Computed properties of YZr2Rh3 (P4/mmm)

This crystal was built from YHf2Rh3 (P4/mmm) by replacing Hf by Zr.

How was it computed?
The geometry is from r2SCAN (our DFT code, 500 eV cutoff) under symmetry constraints. Values from PBEsol (our DFT code) follow a separate relaxation.

Computing times, on virtual CPUs of a shared AMD EPYC server
Method | k-points | One run
r2SCAN (our DFT code) | 11×11×4 | 30 s on 1 CPU
PBEsol (our DFT code) | 11×11×4 | 27 s on 1 CPU
SCAN (VASP) | 11×11×4 | not given
MS-B86bl (VASP) | 11×11×4 | not given
HSE06 (our DFT code) | 9×9×3 | 32 s on 4 CPUs
HISS+SOC (our DFT code) | 9×9×3 | 80 s on 12 CPUs
One run is the wall time to compute the 6-atom cell from scratch, at fixed geometry with those k-points, plus any analysis of its bands, orbitals and charges, which differs between methods.

The plasma energy is the unscreened one, from the bands' slopes on the Fermi surface, which was sampled on a fine grid of its own, and not on the k-mesh. It is not the plasmon's energy, which is shifted by transitions between bands. Among metals that have been measured, Drude fits to optical data mostly come within 10% of such values for simple and noble metals. They are up to about 40% lower for transition metals and their compounds, and lower still for strongly correlated ones. The mean over directions is a root mean square. The resistivity is only the part that phonons cause in a perfect, ordered crystal, by the Boltzmann equation with harmonic phonons and no thermal expansion. In tests, half of 74 compounds measured 1.1 to 2 times r2SCAN's value, or 1.2 to 2.1 times PBEsol's, in part from their defects. A quarter measured more, carbides often several times as much, and a few about a third less than was computed. The mean over directions is the inverse of the mean conductivity, and is near a polycrystal's value.

Where are the atoms?
Tetragonal, P4/mmm (No. 123), with a = 3.265 Å, c = 10.451 Å
Y 1a (0, 0, 0)
Rh 1d (1/2, 1/2, 1/2), 2h (1/2, 1/2, 0.1943)
Zr 2g (0, 0, 0.3385)

What does the calculation predict?
Property | r2SCAN | PBEsol
Formation energy (eV/atom) | −0.851 | −0.780
Volume per atom (Å³) | 18.56 | 18.03
Resistivity from phonons at 300 K (mean over directions), in μΩ cm | 35.1 | 28.6
Drude plasma energy (mean over directions), in eV | 5.22 | 5.29

It has no band gap in r2SCAN, and the states at the Fermi level are mainly Rh d and Zr d. It has none in HSE06 or HISS+SOC either.

What is known of its stability?
At 0 K, r2SCAN finds no imaginary vibration in a supercell of 192 atoms.